Relaxed structures: LaZn4

Films of LaZn4 with (100) faces were cut to different thicknesses. Each has the bulk's composition, and bare surfaces. The in-plane lattice was held at the bulk's, and all atoms relaxed.

The (100) surface of LaZn4 (Cmcm), 6.2 Å film, relaxed in r2SCAN:
20
Lattice="6.0056 0 0 0 10.2217 0 0 0 18.8018" pbc="T T F"
Zn 0 0 6.613
Zn 3.003 0 6.613
Zn 1.501 1.649 7.751
Zn 4.504 8.573 7.751
La 4.504 2.873 7.886
Zn 1.501 4.072 7.95
Zn 4.504 6.15 7.95
La 1.501 7.348 7.886
Zn 0 0 9.141
Zn 3.003 0 9.141
Zn 0 5.111 9.66
Zn 3.003 5.111 9.66
Zn 4.504 1.039 10.852
La 1.501 2.237 10.916
La 4.504 7.984 10.916
Zn 1.501 9.183 10.852
Zn 4.504 3.462 11.051
Zn 1.501 6.76 11.051
Zn 0 5.111 12.188
Zn 3.003 5.111 12.188

The (100) surface of LaZn4 (Cmcm), 6.2 Å film, relaxed in PBEsol:
20
Lattice="5.9441 0 0 0 10.1028 0 0 0 18.8018" pbc="T T F"
Zn 0 0 6.611
Zn 2.972 0 6.611
Zn 1.486 1.647 7.765
Zn 4.458 8.456 7.765
La 4.458 2.822 7.929
Zn 1.486 4.067 7.903
Zn 4.458 6.036 7.903
La 1.486 7.281 7.929
Zn 0 0 9.14
Zn 2.972 0 9.14
Zn 0 5.051 9.662
Zn 2.972 5.051 9.662
Zn 4.458 0.985 10.899
La 1.486 2.23 10.872
La 4.458 7.873 10.872
Zn 1.486 9.118 10.899
Zn 4.458 3.405 11.037
Zn 1.486 6.698 11.037
Zn 0 5.051 12.191
Zn 2.972 5.051 12.191

The (100) surface of LaZn4 (Cmcm), 9.4 Å film, relaxed in r2SCAN:
30
Lattice="6.0056 0 0 0 10.2217 0 0 0 21.9258" pbc="T T F"
Zn 0 0 6.586
Zn 3.003 0 6.586
Zn 1.501 1.614 7.734
Zn 4.504 8.608 7.734
La 4.504 2.792 7.851
Zn 1.501 4.073 7.906
Zn 4.504 6.149 7.906
La 1.501 7.429 7.851
Zn 0 0 9.167
Zn 3.003 0 9.167
Zn 0 5.111 9.627
Zn 3.003 5.111 9.627
Zn 4.504 1.105 10.963
La 1.501 2.256 10.963
Zn 4.504 3.563 10.963
Zn 1.501 6.659 10.963
La 4.504 7.965 10.963
Zn 1.501 9.117 10.963
Zn 0 5.111 12.299
Zn 3.003 5.111 12.299
Zn 0 0 12.759
Zn 3.003 0 12.759
Zn 1.501 4.073 14.02
Zn 4.504 6.149 14.02
La 4.504 2.792 14.075
La 1.501 7.429 14.075
Zn 1.501 1.614 14.192
Zn 4.504 8.608 14.192
Zn 0 0 15.34
Zn 3.003 0 15.34

The (100) surface of LaZn4 (Cmcm), 9.4 Å film, relaxed in PBEsol:
30
Lattice="5.9441 0 0 0 10.1028 0 0 0 21.9258" pbc="T T F"
Zn 0 0 6.604
Zn 2.972 0 6.604
Zn 1.486 1.614 7.779
Zn 4.458 8.489 7.779
La 4.458 2.74 7.9
Zn 1.486 4.066 7.873
Zn 4.458 6.037 7.873
La 1.486 7.362 7.9
Zn 0 0 9.182
Zn 2.972 0 9.182
Zn 0 5.051 9.634
Zn 2.972 5.051 9.634
Zn 4.458 1.086 10.963
La 1.486 2.227 10.963
Zn 4.458 3.514 10.963
Zn 1.486 6.588 10.963
La 4.458 7.876 10.963
Zn 1.486 9.017 10.963
Zn 0 5.051 12.292
Zn 2.972 5.051 12.292
Zn 0 0 12.743
Zn 2.972 0 12.743
La 4.458 2.74 14.026
La 1.486 7.362 14.026
Zn 1.486 1.614 14.147
Zn 1.486 4.066 14.053
Zn 4.458 6.037 14.053
Zn 4.458 8.489 14.147
Zn 0 0 15.322
Zn 2.972 0 15.322

The (100) surface of LaZn4 (Cmcm), 12.5 Å film, relaxed in r2SCAN:
40
Lattice="6.0056 0 0 0 10.2217 0 0 0 25.0499" pbc="T T F"
Zn 0 0 6.629
Zn 3.003 0 6.629
Zn 1.501 1.623 7.766
La 4.504 2.824 7.815
La 1.501 7.398 7.815
Zn 4.504 8.599 7.766
Zn 1.501 4.077 7.924
Zn 4.504 6.145 7.924
Zn 0 0 9.195
Zn 3.003 0 9.195
Zn 0 5.111 9.635
Zn 3.003 5.111 9.635
Zn 4.504 1.107 10.948
Zn 4.504 3.569 10.94
Zn 1.501 6.652 10.94
Zn 1.501 9.115 10.948
La 1.501 2.325 10.954
La 4.504 7.897 10.954
Zn 0 5.111 12.303
Zn 3.003 5.111 12.303
Zn 0 0 12.747
Zn 3.003 0 12.747
Zn 1.501 1.541 14.11
La 4.504 2.786 14.096
Zn 1.501 4.004 14.102
Zn 4.504 6.218 14.102
La 1.501 7.435 14.096
Zn 4.504 8.68 14.11
Zn 0 0 15.414
Zn 3.003 0 15.414
Zn 0 5.111 15.855
Zn 3.003 5.111 15.855
Zn 4.504 1.034 17.126
Zn 1.501 9.188 17.126
La 1.501 2.287 17.234
La 4.504 7.935 17.234
Zn 4.504 3.488 17.284
Zn 1.501 6.734 17.284
Zn 0 5.111 18.421
Zn 3.003 5.111 18.421

The (100) surface of LaZn4 (Cmcm), 12.5 Å film, relaxed in PBEsol:
40
Lattice="5.9441 0 0 0 10.1028 0 0 0 25.0499" pbc="T T F"
Zn 0 0 6.65
Zn 2.972 0 6.65
Zn 1.486 1.622 7.818
Zn 4.458 8.481 7.818
La 4.458 2.777 7.875
Zn 1.486 4.07 7.898
Zn 4.458 6.033 7.898
La 1.486 7.326 7.875
Zn 0 0 9.215
Zn 2.972 0 9.215
Zn 0 5.051 9.653
Zn 2.972 5.051 9.653
Zn 4.458 1.087 10.961
La 1.486 2.298 10.962
Zn 4.458 3.518 10.955
Zn 1.486 6.585 10.955
La 4.458 7.805 10.962
Zn 1.486 9.015 10.961
Zn 0 5.051 12.308
Zn 2.972 5.051 12.308
Zn 0 0 12.742
Zn 2.972 0 12.742
Zn 1.486 1.534 14.094
La 4.458 2.754 14.088
Zn 1.486 3.964 14.089
Zn 4.458 6.139 14.089
La 1.486 7.349 14.088
Zn 4.458 8.569 14.094
Zn 0 0 15.397
Zn 2.972 0 15.397
Zn 0 5.051 15.835
Zn 2.972 5.051 15.835
Zn 4.458 0.982 17.152
La 1.486 2.275 17.175
Zn 4.458 3.43 17.232
Zn 1.486 6.673 17.232
La 4.458 7.828 17.175
Zn 1.486 9.121 17.152
Zn 0 5.051 18.399
Zn 2.972 5.051 18.399
